Relaxed structures from a DFT study of interstitial F in BaTiO3 (P4mm)

They can include metastable forms and reference structures, such as a clean host or a free molecule. Learned potentials proposed many of the starting structures, and made any amorphous part.

A periodic cell (Ba26FO78Ti26, atomic moments summing to 0.9 μB), relaxed in r2SCAN:
131
Lattice="11.9159 3.972 0 0 11.9159 -4.1134 3.972 0 12.3402" pbc="T T T"
Ti 1.98 9.97 -2.196
O 1.982 11.834 -2.213
Ti 9.92 13.899 -2.154
Ti 5.938 9.939 -2.139
Ti 9.915 9.963 -2.125
O 1.989 7.922 -1.989
O 5.95 7.955 -1.985
O 3.974 9.925 -2.002
O 7.933 9.95 -1.979
O 11.919 9.946 -1.982
O 5.949 11.929 -1.997
O 9.918 11.951 -1.958
O 7.93 13.91 -2.004
O 11.903 13.896 -2.012
O 1.98 1.995 0.029
Ba 3.98 3.992 -0.038
Ba 7.931 3.972 -0.023
Ba 3.963 7.959 -0.021
Ba 7.932 7.964 -0.019
Ba 11.906 7.972 -0.035
Ba 4.001 11.899 -0.015
Ba 7.925 11.939 -0.011
Ba 11.914 11.936 -0.019
O 5.959 1.986 0.104
O 1.985 5.962 0.143
O 5.955 5.976 0.112
O 9.912 5.963 0.068
O 5.95 9.935 0.13
O 1.981 9.957 0.126
O 9.925 9.954 0.121
O 9.915 13.913 0.129
Ti 1.99 2.024 1.862
Ti 5.954 1.987 1.943
Ti 9.93 5.955 1.935
Ti 1.979 5.972 1.974
Ti 5.966 5.979 1.951
O 11.895 5.956 2.04
Ti 1.971 9.935 1.964
Ti 5.949 9.943 1.978
Ti 9.909 9.947 1.957
Ti 9.894 13.908 1.975
O 3.961 1.987 2.057
O 1.979 3.933 2.094
O 5.969 3.98 2.083
O 9.914 3.988 2.102
O 3.966 5.963 2.113
O 7.941 5.967 2.094
O 5.952 7.949 2.113
O 9.909 7.946 2.077
O 1.983 7.952 2.116
O 3.961 9.944 2.118
O 7.943 9.935 2.111
O 11.919 9.932 2.114
O 5.963 11.909 2.121
O 9.933 11.921 2.116
O 11.924 13.918 2.116
F 1.958 1.463 3.769
Ba 4.08 4.016 4.05
Ba 11.858 3.941 4.092
Ba 7.936 3.979 4.092
Ba 7.941 7.946 4.09
Ba 3.972 7.953 4.095
Ba 11.812 7.972 4.051
Ba 3.995 11.899 4.132
Ba 7.935 11.918 4.096
Ba 11.911 11.921 4.091
O 5.943 1.986 4.245
O 5.979 5.978 4.229
O 9.932 5.955 4.234
O 5.959 9.925 4.228
O 9.914 9.948 4.226
O 9.927 13.905 4.23
O 13.896 13.918 4.231
O 13.9 9.923 4.263
O 1.996 3.165 5.038
Ti 5.915 2 6.1
Ti 5.952 5.978 6.081
Ti 9.926 5.956 6.087
Ti 5.964 9.923 6.087
Ti 9.935 9.934 6.073
Ti 13.899 9.975 6.104
Ti 9.922 13.895 6.075
Ti 13.895 13.907 6.075
O 7.953 1.988 6.237
O 5.965 3.982 6.228
O 9.922 3.977 6.233
O 13.901 4.017 6.222
O 3.996 6.001 6.222
O 7.952 5.966 6.234
O 5.972 7.949 6.212
O 9.928 7.958 6.223
O 3.968 9.934 6.22
O 7.944 9.938 6.221
O 11.891 9.976 6.222
O 5.956 11.92 6.219
O 9.921 11.933 6.221
O 13.898 11.952 6.24
O 11.913 13.909 6.223
O 4 1.963 6.304
O 11.895 5.94 6.298
Ti 13.873 5.928 6.394
O 13.895 8.167 6.717
Ba 7.936 3.98 8.21
Ba 11.881 3.954 8.243
Ba 7.946 7.945 8.203
Ba 3.974 7.956 8.211
Ba 3.964 11.906 8.183
Ba 7.946 11.909 8.182
Ba 11.902 11.93 8.21
Ba 4.024 4.008 8.277
O 5.966 5.973 8.349
O 13.892 5.951 8.343
Ba 11.853 7.981 8.276
O 5.959 9.864 8.289
O 13.89 13.909 8.345
O 5.969 1.993 8.351
O 9.916 5.965 8.361
O 9.92 9.945 8.356
O 13.895 10.049 8.406
Ti 5.969 1.998 10.201
Ti 5.953 5.995 10.195
Ti 9.911 5.963 10.2
O 3.951 1.996 10.331
O 7.948 1.993 10.335
O 5.964 3.979 10.35
O 9.928 3.979 10.344
O 13.891 3.99 10.342
O 11.918 5.969 10.34
Ti 13.893 5.968 10.262
O 13.894 7.956 10.339
O 7.949 5.965 10.353

A periodic cell (Ba26FO78Ti26, charge +2, atomic moments summing to 0.9 μB), relaxed in r2SCAN:
131
Lattice="11.9159 3.972 0 0 11.9159 -4.1134 3.972 0 12.3402" pbc="T T T"
Ti 6.019 9.924 -2.324
Ti 2.025 9.962 -2.17
Ti 9.951 9.953 -2.164
Ti 9.95 13.929 -2.164
O 3.929 9.955 -2.133
O 5.962 11.947 -2.075
O 1.985 7.974 -2.02
O 5.968 7.998 -2.047
O 7.914 9.956 -2.034
O 11.914 9.955 -2
O 1.977 11.945 -2.025
O 9.928 11.933 -2.004
O 7.951 13.93 -2.003
O 11.913 13.926 -2.019
O 5.564 10.098 -0.322
Ba 3.995 4 -0.031
Ba 7.959 3.996 -0.02
Ba 3.959 7.941 -0.036
Ba 8.062 7.853 -0.048
Ba 11.94 7.965 -0.038
Ba 11.927 11.948 -0.047
Ba 3.886 12.039 -0.02
Ba 7.99 11.996 -0.036
O 1.992 2.02 0.106
O 5.971 2.026 0.107
O 2.006 5.994 0.114
O 5.971 6.013 0.126
O 9.964 5.97 0.132
O 2.012 9.952 0.114
O 9.937 13.921 0.126
O 9.903 9.958 0.157
O 6.547 9.826 0.541
Ti 1.996 2.023 1.942
Ti 5.971 2.016 1.947
Ti 2.068 5.981 1.956
Ti 6.005 5.998 1.966
Ti 9.966 5.965 1.981
Ti 10.093 9.942 1.993
Ti 1.912 9.95 1.96
Ti 9.901 13.916 1.97
O 3.972 2.022 2.101
O 1.992 4.01 2.1
O 5.964 4.005 2.11
O 9.938 4.006 2.115
O 3.979 5.993 2.109
O 7.954 5.989 2.115
O 11.925 5.996 2.113
O 2 7.972 2.11
O 9.936 7.99 2.123
O 11.934 9.961 2.102
O 9.931 11.939 2.125
O 11.931 13.92 2.104
O 5.965 7.986 2.175
O 3.979 9.947 2.155
O 5.967 11.874 2.153
F 8.016 9.957 2.334
Ti 5.776 9.993 2.392
Ba 3.983 3.991 4.085
Ba 7.947 3.992 4.086
Ba 11.916 3.99 4.078
Ba 7.978 7.938 4.142
Ba 11.939 7.949 4.101
Ba 11.934 11.95 4.106
O 1.979 2.022 4.242
O 5.961 1.983 4.249
O 5.961 5.979 4.24
O 9.944 5.967 4.223
Ba 3.939 7.926 4.157
O 13.912 9.943 4.229
O 5.949 9.95 4.235
O 9.964 9.955 4.217
Ba 3.932 11.988 4.16
Ba 7.977 11.97 4.151
O 9.945 13.938 4.23
O 13.909 13.928 4.233
Ti 5.949 2.037 6.088
Ti 5.957 5.988 6.078
Ti 9.937 5.963 6.069
Ti 13.893 5.983 6.085
Ti 9.961 9.944 6.069
Ti 13.903 9.941 6.071
Ti 9.947 13.929 6.073
Ti 13.907 13.927 6.073
O 3.986 1.991 6.233
O 7.949 1.995 6.23
O 5.963 3.974 6.226
O 9.941 3.989 6.225
O 13.911 3.987 6.226
O 3.98 5.97 6.228
O 7.95 5.969 6.218
O 11.927 5.971 6.228
O 5.957 7.967 6.23
O 9.941 7.957 6.206
O 13.914 7.962 6.233
O 7.924 9.95 6.206
O 11.93 9.946 6.212
O 3.977 9.954 6.224
Ti 5.972 9.965 6.231
O 5.961 11.933 6.229
O 9.943 11.948 6.208
O 13.911 11.934 6.223
O 11.926 13.935 6.224
Ba 3.977 3.997 8.208
Ba 7.954 3.993 8.203
Ba 11.917 3.991 8.209
Ba 7.954 7.939 8.186
Ba 11.942 7.94 8.18
Ba 3.966 7.959 8.211
O 9.941 9.953 8.195
Ba 7.957 11.967 8.192
Ba 11.945 11.962 8.179
O 5.965 2.004 8.348
O 5.963 5.976 8.338
O 9.94 5.977 8.339
O 13.908 5.982 8.342
O 13.904 9.95 8.346
O 5.939 9.953 8.271
O 13.908 13.932 8.337
Ti 5.969 2.031 10.191
Ti 5.965 5.989 10.175
Ti 9.936 5.969 10.173
Ti 13.912 5.974 10.185
O 3.982 2.016 10.334
O 7.956 2.018 10.333
O 5.968 4.003 10.336
O 9.941 4.013 10.34
O 13.912 4.004 10.338
O 7.956 5.992 10.332
O 11.928 5.982 10.331
O 13.912 7.971 10.337
Ba 3.97 0.035 12.325

A periodic cell (Ba26FO78Ti26, charge -1), relaxed in r2SCAN:
131
Lattice="11.9159 3.972 0 0 11.9159 -4.1134 3.972 0 12.3402" pbc="T T T"
Ti 1.985 9.89 -2.135
Ti 5.971 9.92 -2.095
Ti 9.942 9.93 -2.149
Ti 9.913 13.883 -2.11
O 5.973 7.927 -1.982
O 3.998 9.928 -1.967
O 7.963 9.905 -1.983
O 11.9 9.943 -2.012
O 1.987 11.935 -1.988
O 5.992 11.904 -1.959
O 9.915 11.911 -1.985
O 7.948 13.906 -1.97
O 11.89 13.905 -1.975
O 1.99 7.952 -1.947
Ba 3.96 3.944 -0.034
Ba 7.914 3.973 -0.002
Ba 3.969 7.938 -0.013
Ba 7.937 7.938 -0.01
Ba 11.941 7.904 -0.047
Ba 3.979 11.916 -0.003
Ba 7.928 11.91 -0.006
Ba 11.927 11.896 -0.032
Ba 11.755 3.97 0.117
O 1.987 5.944 0.134
O 5.955 5.937 0.115
O 9.916 5.971 0.141
O 1.97 9.927 0.118
O 5.964 9.917 0.118
O 9.949 9.906 0.091
O 9.937 13.912 0.093
O 5.971 1.997 0.153
O 1.991 2.127 0.215
Ti 1.963 9.895 1.94
Ti 9.954 9.91 1.921
Ti 9.938 13.909 1.926
Ti 1.984 1.96 1.99
Ti 5.964 2.025 2.024
Ti 1.988 5.915 1.969
Ti 5.943 5.988 1.972
Ti 9.907 5.97 1.996
Ti 5.954 9.95 2.001
O 9.98 11.919 2.05
O 5.965 3.97 2.131
O 9.899 3.985 2.148
O 3.971 5.966 2.119
O 7.941 5.972 2.125
O 11.893 5.973 2.145
O 5.955 7.921 2.067
O 1.971 7.966 2.117
O 9.93 7.956 2.121
O 3.952 9.928 2.089
O 7.967 9.922 2.082
O 11.912 9.928 2.112
O 5.957 11.897 2.112
O 7.976 13.906 2.084
O 11.909 13.909 2.11
O 3.99 1.995 2.156
O 1.987 4.021 2.179
Ba 3.821 11.92 3.969
Ba 8.084 11.917 3.961
Ba 3.982 3.986 4.11
Ba 7.924 3.991 4.11
Ba 11.915 3.98 4.094
Ba 3.964 7.958 4.1
Ba 7.935 7.963 4.101
Ba 11.907 7.956 4.097
O 5.956 9.737 4.13
Ba 11.927 11.916 4.088
O 1.967 2.015 4.233
O 5.964 1.982 4.226
O 5.952 5.969 4.211
O 9.923 5.977 4.242
O 9.947 9.937 4.249
O 9.945 13.905 4.241
O 13.876 13.906 4.248
O 13.889 9.952 4.257
O 5.956 11.916 5.162
Ti 5.954 10.171 5.962
Ti 5.948 2.037 6.109
Ti 5.946 6.039 6.076
Ti 9.907 5.961 6.084
Ti 13.873 5.966 6.059
Ti 9.939 9.941 6.087
Ti 13.907 9.927 6.092
Ti 9.922 13.895 6.079
Ti 13.879 13.912 6.087
O 3.947 1.996 6.201
O 5.959 3.947 6.179
O 9.943 3.981 6.217
O 13.841 3.993 6.179
O 3.956 5.95 6.232
O 7.96 5.951 6.229
O 11.898 5.992 6.231
O 5.957 7.887 6.209
O 9.9 7.978 6.238
O 13.883 7.963 6.234
O 4.027 10.019 6.21
O 7.895 10.022 6.21
O 11.909 9.95 6.242
O 9.955 11.927 6.245
O 13.922 11.949 6.245
O 11.916 13.906 6.235
F 5.963 11.941 7.284
O 5.96 2.177 8.248
Ba 3.974 3.972 8.21
Ba 7.935 3.975 8.204
Ba 11.892 3.978 8.2
Ba 3.99 7.971 8.195
Ba 7.922 7.973 8.195
Ba 11.901 7.953 8.214
Ba 11.921 11.923 8.231
O 5.958 5.971 8.323
O 13.891 9.936 8.349
O 9.934 5.962 8.353
O 13.881 5.965 8.353
O 5.958 9.816 8.419
O 9.943 9.918 8.377
Ba 8.109 11.917 8.354
O 13.881 13.897 8.37
Ti 5.95 1.757 10.072
Ti 5.952 5.905 10.177
Ti 9.896 5.967 10.199
Ti 13.868 5.954 10.193
O 4.032 1.903 10.322
O 7.902 1.909 10.322
O 9.908 3.948 10.342
O 5.962 4.046 10.323
O 11.927 5.946 10.344
O 7.965 5.973 10.334
O 13.929 7.916 10.338
O 13.877 3.972 10.359

A periodic cell (Ba12FO36Ti12, charge -1), relaxed in r2SCAN:
61
Lattice="-3.972 -7.944 -4.1134 3.972 -7.944 4.1134 -7.944 3.972 4.1134" pbc="T T T"
Ti -5.903 -6.024 -2.102
O -1.975 -11.928 -1.994
O -1.951 -7.977 -1.952
O -3.976 -5.987 -1.971
O -7.977 -5.949 -2.004
O -5.962 -7.975 -1.925
O -1.968 -4.007 -1.932
O -5.195 -9.957 0.041
Ba -3.869 -7.88 0
Ba -8.024 -7.771 -0.05
Ba -7.956 -3.976 -0.012
Ba -3.941 -4.006 0.028
O -1.975 -9.965 0.149
O -5.967 -5.961 0.107
O -9.92 -5.926 0.11
O -5.958 -2.024 0.149
O -2.005 -13.984 0.185
O -1.933 -5.955 0.168
O -1.949 -2.025 0.181
Ti -5.934 -9.976 1.734
Ti -5.967 -6.025 1.944
Ti -2.025 -9.998 2.002
Ti 1.952 -9.994 2.026
O -5.985 -8.032 2.029
Ti -9.945 -5.987 1.989
Ti -1.895 -6.032 2.018
Ti -9.859 -2.018 1.997
Ti -5.885 -2.043 1.999
O -3.997 -2.018 2.044
O 0.062 -2.016 2
O -1.957 -11.942 2.146
O -1.952 -7.966 2.141
O 1.982 -8.004 2.133
O -7.926 -5.997 2.121
O -4.013 -6.043 2.097
O -5.967 -4.027 2.124
Ti -1.917 -2.053 2.065
O -5.964 -0.012 2.122
O -3.908 -9.963 2.227
O 0.033 -9.975 2.176
O -0.017 -5.996 2.151
O -1.991 -3.979 2.191
O -7.937 -2.021 2.156
O -8.043 -9.963 2.444
Ba -7.924 -7.985 4.129
Ba -3.98 -8.018 4.103
Ba 0.032 -8.01 4.134
Ba -4.058 -4.258 4.069
Ba 0.092 -4.108 4.111
Ba -7.915 -4.021 4.123
Ba -7.91 -0.04 4.121
Ba -7.913 3.93 4.118
O -1.988 -6.028 4.219
O -5.92 -9.956 4.311
O -5.998 -6.065 4.269
O -5.949 -2.033 4.262
F -3.339 -2.046 4.438
Ti -1.992 -6.004 6.075
O -2.006 -3.946 6.138
Ti -5.85 -2.044 6.11
O -3.956 -5.997 6.237

A periodic cell (Ba12FO36Ti12, charge -1), relaxed in r2SCAN:
61
Lattice="-3.972 -7.944 -4.1134 3.972 -7.944 4.1134 -7.944 3.972 4.1134" pbc="T T T"
Ti -6.01 -5.977 -2.151
Ti -2.072 -9.958 -2.118
O -1.956 -11.921 -1.979
O -1.956 -7.922 -1.979
O -7.899 -5.972 -1.988
O -3.966 -5.961 -1.992
O -1.959 -3.932 -1.896
O -3.876 -9.93 -1.771
Ba 0.003 -11.903 0.018
Ba -4.002 -7.958 -0.015
Ba 0.007 -7.975 0.01
Ba -4.06 -4.112 -0.021
Ba -7.95 -3.98 0.007
O -1.989 -13.865 0.117
O -1.984 -9.928 0.141
O -9.922 -5.958 0.137
O -6.001 -6.016 0.144
O -1.989 -5.994 0.126
O -5.931 -1.998 0.131
O -2.842 -1.992 0.102
O -5.964 -9.916 0.186
F -0.725 -1.99 0.2
Ti -2.037 -2.001 1.734
Ti -1.987 -9.95 1.97
Ti -5.941 -9.917 1.982
O -0.041 -9.92 2
Ti -6.031 -5.983 2.005
Ti -2.039 -5.98 1.983
O -1.974 -3.919 2.031
Ti -9.893 -2.009 2.025
Ti -5.886 -2.017 1.968
O -1.976 -0.042 2.029
O -2 -11.921 2.125
O -7.921 -9.905 2.141
O -3.958 -9.92 2.14
Ti 1.925 -9.949 2.081
O -2.001 -7.921 2.131
O 0.016 -5.953 2.123
O -3.945 -5.946 2.133
O -5.959 -3.993 2.129
O -7.945 -2.003 2.129
O -5.952 0.007 2.123
O -5.924 -11.902 2.158
O -5.933 -7.929 2.168
O 2.016 -7.945 2.222
O -7.909 -5.967 2.164
O -4.034 -1.997 2.274
Ba -7.842 -11.702 4.114
Ba -3.977 -7.934 4.135
Ba -0.098 -7.825 4.1
Ba -3.972 -3.976 4.119
Ba -0.038 -3.961 4.106
Ba -7.845 -0.225 4.107
Ba -3.983 -0.018 4.109
O -1.987 -5.898 4.227
O -5.908 -9.866 4.287
O -5.966 -5.955 4.315
O -5.936 -2.054 4.291
Ti -2.075 -5.951 6.121
O -3.919 -5.939 6.127
Ti -5.958 -2.017 6.14

A periodic cell (Ba12FO36Ti12, charge +1), relaxed in r2SCAN:
61
Lattice="-3.972 -7.944 -4.1134 3.972 -7.944 4.1134 -7.944 3.972 4.1134" pbc="T T T"
Ti -2.077 -9.923 -2.137
O -3.97 -9.968 -1.974
O -2.01 -8.01 -1.988
O -5.979 -7.946 -1.964
O -7.93 -5.958 -1.975
Ti -6.051 -6.015 -2.013
O -3.974 -6 -1.987
O -1.988 -4.026 -1.975
Ba -3.989 -7.985 0.003
Ba -0.094 -7.991 0.027
Ba -8.019 -4.009 -0.002
Ba -3.984 -4.038 -0.019
O -5.986 -2.107 0.038
O -2.012 -13.938 0.092
Ba -0.044 -11.922 0.053
O -2.008 -9.966 0.147
Ba -7.906 -7.957 0.093
O -9.953 -5.988 0.118
O -5.977 -5.982 0.107
Ba -0.163 -4.001 0.118
Ba -0.056 -0.033 0.055
O -5.997 -9.935 0.156
O -2.012 -6.003 0.177
O -2.016 -2.018 0.161
O -5.95 0.124 1.695
Ti -6.047 -2.165 1.878
Ti -2.077 -10.003 2.015
Ti -6.05 -9.928 2.013
Ti 1.909 -9.911 1.995
Ti -6.036 -6.013 2.012
Ti -2.084 -6.036 2.035
Ti -2.101 -2.052 2.009
Ti -9.989 -1.982 1.972
O -1.993 -11.955 2.112
O -5.974 -11.9 2.146
O 0.012 -9.968 2.128
O -3.98 -9.95 2.129
O -5.969 -7.95 2.14
O -7.928 -5.994 2.126
O -3.988 -5.982 2.14
O 1.981 -4.05 2.132
O -5.974 -4.015 2.137
O -7.966 -2.083 2.069
O -4.003 -2.032 2.098
O -7.94 -9.948 2.15
O -2.003 -7.956 2.171
O 1.985 -8.006 2.194
O 0.014 -5.989 2.182
O -2.018 -3.974 2.174
Ti 1.895 -5.947 2.307
O -6.029 -0.565 2.946
Ba -4.05 -7.966 4.108
Ba -0.016 -8.011 4.103
Ba -4.036 -3.982 4.13
Ba -0.052 -3.956 4.144
O -6.002 -9.952 4.236
O -5.984 -5.975 4.241
O -2.02 -5.9 4.242
F -6.008 -2.243 4.413
Ti -2.093 -5.836 6.094
O -3.965 -5.971 6.267

A periodic cell (Ba12FO36Ti12, charge +2, net moment 1 μB), relaxed in HSE06:
61
Lattice="-3.972 -7.944 -4.1134 3.972 -7.944 4.1134 -7.944 3.972 4.1134" pbc="T T T"
Ba -3.908 -7.887 -4.032
Ti -5.837 -5.875 -2.105
O -1.974 -11.981 -1.955
O -5.946 -8.014 -1.953
O -1.978 -7.968 -1.967
O -7.945 -5.953 -1.962
O -3.968 -5.964 -1.974
O -4.019 -9.96 -1.948
O -1.964 -3.971 -1.891
Ba -0.021 -11.953 -0.01
Ba -3.934 -11.923 0.012
Ba -3.903 -7.953 -0.012
Ba -0.068 -7.841 0.031
O -5.933 -5.976 0.035
Ba -7.909 -3.951 0.014
O -5.938 -9.945 0.134
Ba -3.96 -4.003 0.078
Ba 0.055 -3.983 0.073
O -1.953 -13.919 0.181
O -1.931 -9.938 0.175
O -1.976 -5.952 0.22
O -9.926 -5.942 0.162
O -5.917 -1.996 0.196
O -1.988 -2.013 0.176
Ti -5.871 -6.063 1.833
Ti -5.982 -9.995 1.99
Ti -2.032 -9.891 1.971
O -7.975 -5.98 2.04
Ti -9.81 -5.887 1.964
Ti -1.955 -5.899 2.017
Ti -5.877 -2.082 2.001
Ti -9.833 -1.885 1.985
O -1.947 -11.941 2.143
O -7.887 -9.935 2.149
O -3.915 -9.936 2.128
O -5.934 -7.913 2.1
O -4.009 -5.973 2.132
O -5.959 -3.954 2.11
Ti -1.891 -1.908 2.145
O -5.934 -11.855 2.166
O 0.047 -9.95 2.216
O -1.954 -7.99 2.167
O 2.011 -8.034 2.228
O 0.016 -5.99 2.18
O -1.984 -4.035 2.19
O -7.958 -1.973 2.166
O -3.988 -2.003 2.188
O -5.951 0.052 2.183
Ti 1.812 -9.865 2.464
O -6.336 -5.85 3.855
Ba -3.825 -8.053 4.099
Ba -3.908 -3.925 4.126
Ba -3.971 -0.024 4.129
Ba -0.011 -7.895 4.211
O -5.916 -9.877 4.289
O -5.949 -2.028 4.333
O -2.012 -5.952 4.351
O -5.387 -6.076 4.688
Ti -5.966 -1.939 6.132
Ti -1.817 -6.018 6.158
F -3.891 -5.927 6.497

A periodic cell (Ba12FO36Ti12, charge +1), relaxed in HSE06:
61
Lattice="-3.972 -7.944 -4.1134 3.972 -7.944 4.1134 -7.944 3.972 4.1134" pbc="T T T"
Ti -5.912 -6.033 -2.228
O -2.028 -8.022 -2.093
O -4.048 -5.988 -2.105
O -2.05 -4.053 -2.086
F -2.256 -6.018 -0.192
Ba -4.022 -7.992 -0.086
Ba -7.977 -4.001 -0.091
Ba -4.02 -4.003 -0.084
Ba -3.965 -11.879 -0.008
O -1.995 -13.908 0.098
O -5.984 -9.928 0.099
O -2.02 -9.929 0.124
O -5.992 -5.967 0.087
O -6.003 -2.005 0.123
O -2.037 -2.031 0.115
O -0.544 -5.944 1.287
Ti -10.032 -5.935 1.849
Ti -9.956 -1.955 1.843
Ti -5.915 -9.986 1.91
Ti -1.957 -9.992 1.926
Ti -6.078 -6.039 1.889
Ti -5.999 -2.084 1.919
Ti -2.048 -2.101 1.918
O -7.954 -5.976 2.022
O -3.985 -5.951 2.048
O -0.011 -2.016 2.048
O -2.037 -11.891 2.088
O -4.047 -9.936 2.084
O -0.068 -9.944 2.082
O 1.96 -8.002 2.05
O -5.988 -7.924 2.071
O -2.068 -7.926 2.149
O -5.995 -3.951 2.077
O -2.056 -3.946 2.128
O -8.011 -2.015 2.066
O -4.019 -1.987 2.081
O -6.015 0.046 2.058
O -2.033 0.021 2.073
Ti -2.18 -6.061 2.28
O 0.175 -5.996 2.493
Ba -7.994 0.047 3.949
Ba -7.974 -7.934 4.038
Ba -7.999 -4.042 3.981
Ba -3.987 -0.014 4.005
Ba -4.047 -7.992 4.095
Ba -0.003 -8.048 4.125
O -2.097 -5.965 4.145
Ba -4.028 -3.957 4.079
O -6.013 1.969 4.134
O -6.004 -9.956 4.157
O -6.009 -5.962 4.185
O -5.967 -1.984 4.222
Ti -5.961 -5.881 5.99
Ti -5.835 -1.907 6.019
Ti -1.973 -6.016 6.085
O -0.119 -5.956 6.15
O -4.059 -5.974 6.163
O -2.044 -3.968 6.167
O -4.009 -1.99 6.2
O -5.957 -0.008 6.16
Ba -4.021 -3.999 8.134

A periodic cell (Ba12FO36Ti12, net moment 1 μB), relaxed in HSE06:
61
Lattice="-3.972 -7.944 -4.1134 3.972 -7.944 4.1134 -7.944 3.972 4.1134" pbc="T T T"
Ti -5.924 -6.013 -2.224
O -4.018 -6.009 -2.1
O -2.012 -4.085 -2.056
O -5.981 -7.948 -2.015
F -2.021 -6.538 -0.42
Ba -7.937 -4.009 -0.097
Ba -4.068 -3.993 -0.098
Ba -3.947 -11.909 -0.004
Ba -4.038 -8.007 -0.04
O -2 -13.948 0.097
O -1.983 -9.919 0.092
O -5.958 -5.994 0.114
O -5.96 -2.005 0.089
O -5.974 -9.854 0.171
O -2.003 -2.051 0.156
O -1.977 -4.84 0.911
Ti -9.959 -5.915 1.849
O -9.929 -4.12 1.832
Ti -9.919 -1.95 1.826
Ti -2.026 -9.974 1.899
Ti -5.986 -6.032 1.921
Ti -5.951 -2.056 1.89
O -1.998 -11.927 2.049
Ti -6.04 -9.977 1.959
O -7.969 -2.023 2.009
Ti -2.001 -1.991 1.951
O -5.971 -0.01 2.047
O -7.934 -9.969 2.095
O -0.007 -9.967 2.091
O -3.925 -9.936 2.083
O 1.974 -8.036 2.105
O -5.973 -7.935 2.119
O -1.99 -7.909 2.075
O -7.95 -6.003 2.063
O 1.977 -4.056 2.082
O -5.976 -3.977 2.079
O -4.016 -1.976 2.084
O 0.014 -2.009 2.058
O -4.013 1.959 2.064
O -4 -6.006 2.169
O 0.027 -6.028 2.173
Ti -2.054 -6.033 2.265
O -2.023 -3.781 2.57
Ba -7.981 -7.95 4.029
Ba -7.927 -4.023 4.043
Ba -7.876 -0.009 3.987
O -5.971 -9.957 4.128
Ba -4.004 -7.987 4.069
Ba 0.009 -8.009 4.081
Ba -4.058 -3.966 4.121
Ba -3.996 -0.038 4.057
O -5.957 1.895 4.109
O -5.994 -5.988 4.237
O -2.001 -6 4.188
O -6.006 -2.025 4.234
Ti -5.994 -5.929 6.036
Ti -1.967 -6.019 6.098
Ti -6.06 -1.944 6.054
O -3.992 -6.005 6.185
O -1.993 -3.999 6.182
Ba -4 -4.015 8.136

A periodic cell (Ba12FO36Ti12, charge -1), relaxed in HSE06:
61
Lattice="-3.972 -7.944 -4.1134 3.972 -7.944 4.1134 -7.944 3.972 4.1134" pbc="T T T"
Ti -5.931 -5.991 -2.199
O -3.985 -5.984 -2.066
O -3.962 -9.922 -2.033
O -5.982 -7.923 -1.995
O -7.957 -5.969 -2.026
O -2.016 -4.044 -2.049
F -2.016 -7.138 -0.759
Ba -7.888 -3.976 -0.111
Ba -4.028 -3.961 -0.053
Ba -3.956 -11.881 0.005
Ba -4.111 -7.971 0.045
O -1.991 -13.93 0.113
O -1.989 -9.888 0.12
O -5.949 -5.948 0.138
O -5.964 -1.999 0.125
O -5.98 -9.88 0.199
O -2.018 -2.068 0.165
O -2.027 -5.376 0.536
O -9.931 -4.164 1.41
Ti -9.936 -5.88 1.792
Ti -9.933 -1.953 1.831
Ti -2.008 -9.892 1.906
Ti -5.96 -2.003 1.922
Ti -6.03 -9.968 2.003
Ti -5.979 -5.973 1.954
Ti -1.985 -2.045 1.982
O -5.983 -0.037 2.045
O -5.973 -11.92 2.144
O -1.979 -11.922 2.06
O -7.945 -9.95 2.122
O -3.949 -9.923 2.106
O -0.012 -9.944 2.116
O 1.957 -8.018 2.122
O -5.981 -7.906 2.124
O -1.997 -7.917 2.109
O -7.971 -5.963 2.072
Ti -2.027 -5.916 2.13
O -5.984 -3.96 2.12
O 1.983 -4.045 2.118
O -7.991 -2.002 2.05
O -4.012 -1.978 2.119
O 0.018 -5.961 2.203
O -4.031 -5.936 2.211
O -1.998 -3.827 2.433
Ba -7.946 -0.016 4.05
O -5.97 -9.857 4.134
Ba -0.009 -7.97 4.095
Ba -7.985 -7.914 4.057
Ba -3.982 -7.94 4.076
Ba -7.851 -3.991 4.138
Ba -4.015 -3.952 4.131
Ba -3.977 -0.027 4.067
O -5.957 1.746 4.085
O -5.998 -5.977 4.256
O -2.003 -5.951 4.282
O -5.989 -1.995 4.266
Ti -5.975 -5.952 6.059
Ti -1.968 -6.005 6.112
Ti -6.031 -1.91 6.089
O -4.012 -5.992 6.214
Ba -4.053 -4.004 8.141

A periodic cell (Ba12FO36Ti12, charge +3), relaxed in HSE06:
61
Lattice="-3.972 -7.944 -4.1134 3.972 -7.944 4.1134 -7.944 3.972 4.1134" pbc="T T T"
Ba -3.917 -7.897 -4.041
Ti -5.82 -5.861 -2.115
O -1.975 -11.968 -1.96
O -5.947 -8.02 -1.953
O -1.977 -7.933 -1.976
O -7.947 -5.964 -1.964
O -3.955 -5.946 -1.987
O -1.942 -3.884 -1.987
O -4.018 -9.956 -1.947
Ba -3.929 -11.924 0.016
Ba -7.93 -7.967 0.029
Ba -3.893 -7.95 -0.015
O -5.919 -5.972 0.018
Ba -7.894 -3.961 0.015
O -5.932 -9.949 0.137
O -1.935 -9.932 0.15
Ba -0.097 -7.811 0.061
Ba -3.967 -3.982 0.077
Ba 0.047 -3.968 0.073
O -1.946 -13.913 0.169
O -9.922 -5.947 0.169
O -1.993 -5.908 0.196
O -2.005 -2.013 0.187
O -5.918 -2.062 0.285
Ti -5.84 -6.088 1.805
Ti -2.033 -9.891 1.941
Ti -5.979 -10.004 1.994
Ti -9.815 -5.918 1.974
Ti -1.958 -5.88 2.006
Ti -9.832 -1.986 1.959
O -1.943 -11.94 2.13
O -7.876 -9.938 2.145
O -3.912 -9.944 2.129
O -5.931 -7.919 2.113
O -7.983 -5.992 2.054
O -3.996 -5.993 2.131
Ti -5.857 -1.981 2.086
O -5.93 -11.879 2.168
O 0.031 -9.926 2.206
O -1.953 -8 2.16
O 2.021 -8.022 2.203
O 0.016 -5.984 2.172
O -5.974 -4.038 2.206
O -1.99 -4.043 2.201
O -7.983 -1.97 2.185
O -4.003 -2.021 2.225
Ti -1.885 -1.903 2.168
O -5.947 0.004 2.196
Ti 1.798 -9.842 2.477
O -6.281 -5.685 3.785
Ba -3.811 -8.08 4.106
Ba -7.938 -7.977 4.109
Ba -0.013 -7.88 4.207
Ba -3.913 -3.946 4.164
O -5.908 -9.897 4.273
O -5.952 -2.017 4.331
O -2.006 -5.969 4.359
O -5.522 -6.198 4.659
Ti -5.966 -1.931 6.138
Ti -1.809 -5.987 6.155
F -3.902 -5.927 6.445
